Relaxed structures: NbFeP

The amount of Te in NbFeP was varied, by putting it in place of one P atom in cells of 24 and 12 atoms. In each cell the atoms and the lattice relaxed.

NbFeP (F-43m), relaxed in PBEsol (GPAW):
{"group": "F-43m", "cell": {"a": 5.507}, "sites": [["Fe", "4d", 0.25, 0.25, 0.75], ["Nb", "4a", 0, 0, 0], ["P", "4b", 0, 0, 0.5]]}

Te substituting for P in NbFeP (F-43m), 12.5% Te, relaxed in r2SCAN (VASP):
{"group": "F-43m", "cell": {"a": 11.166}, "sites": [["Fe", "16e", 0.1221, 0.1221, 0.6221], ["Fe", "16e", 0.1257, 0.1257, 0.1257], ["Nb", "4a", 0, 0, 0], ["Nb", "4b", 0, 0, 0.5], ["Nb", "24g", 0.0066, 0.25, 0.25], ["P", "4c", 0.25, 0.25, 0.25], ["P", "24f", 0, 0, 0.251], ["Te", "4d", 0.25, 0.25, 0.75]]}

Te substituting for P in NbFeP (F-43m), 12.5% Te, relaxed in PBEsol (GPAW):
{"group": "F-43m", "cell": {"a": 11.118}, "sites": [["Fe", "16e", 0.1222, 0.1222, 0.6222], ["Fe", "16e", 0.1255, 0.1255, 0.1255], ["Nb", "4a", 0, 0, 0], ["Nb", "4b", 0, 0, 0.5], ["Nb", "24g", 0.0061, 0.25, 0.25], ["P", "4c", 0.25, 0.25, 0.25], ["P", "24f", 0, 0, 0.2507], ["Te", "4d", 0.25, 0.25, 0.75]]}

Te substituting for P in NbFeP (F-43m), 25% Te, relaxed in r2SCAN (VASP):
{"group": "P-43m", "cell": {"a": 5.637}, "sites": [["Fe", "4e", 0.2445, 0.2445, 0.2445], ["Nb", "1a", 0, 0, 0], ["Nb", "3c", 0, 0.5, 0.5], ["P", "3d", 0, 0, 0.5], ["Te", "1b", 0.5, 0.5, 0.5]]}

Te substituting for P in NbFeP (F-43m), 25% Te, relaxed in PBEsol (GPAW):
{"group": "P-43m", "cell": {"a": 5.611}, "sites": [["Fe", "4e", 0.2449, 0.2449, 0.2449], ["Nb", "1a", 0, 0, 0], ["Nb", "3c", 0, 0.5, 0.5], ["P", "3d", 0, 0, 0.5], ["Te", "1b", 0.5, 0.5, 0.5]]}
